Computed properties of Si5Ge3Sn2 (R3m)

The starting structure is that of Ge (Fd-3m), with 1/2 of the Ge replaced by Si and 1/5 of the Ge replaced by Sn in one ordered arrangement.

Method
The geometry is from PBE (VASP, 500 eV cutoff) under symmetry constraints. Values from the machine-learned potential PET-OMat-S follow a separate relaxation.

Computing times, on virtual CPUs of a shared server
Method | k-points | One run
PBE (VASP) | 8×8×8 | 2.6 min on 4 CPUs
PET-OMat-S | n/a | under 1 s on 1 CPU
One run is the wall time to compute the 10-atom cell from scratch, at fixed geometry with those k-points, plus any analysis of its bands, orbitals and charges, which differs between methods.

The density of states is a broadened average over interpolated bands, and can be 20% or more from the value at the Fermi level itself.

Structure
{"space_group": "R3m (No. 160, hexagonal axes)", "abc_angstrom": [4.091, 4.091, 50.218], "angles": [90, 90, 120], "sites": [["Si", "3a", 0, 0, 0.9975], ["Si", "3a", 0, 0, 0.6501], ["Si", "3a", 0, 0, 0.603], ["Si", "3a", 0, 0, 0.2063], ["Si", "3a", 0, 0, 0.0447], ["Ge", "3a", 0, 0, 0.2545], ["Ge", "3a", 0, 0, 0.8007], ["Ge", "3a", 0, 0, 0.3931], ["Sn", "3a", 0, 0, 0.8537], ["Sn", "3a", 0, 0, 0.4464]]}

Properties
Property | Method and value
Formation energy (eV/atom) | PBE gives 0.100, PET-OMat-S gives 0.099
Bulk modulus (GPa) | PET-OMat-S gives 62
Density of states within 0.4 eV of E_F (states/eV per atom) | PBE gives 0.08

Stability
At 0 K, PET-OMat-S finds no imaginary vibration in a supercell of 40 atoms. In PBE it is unstable against its elements.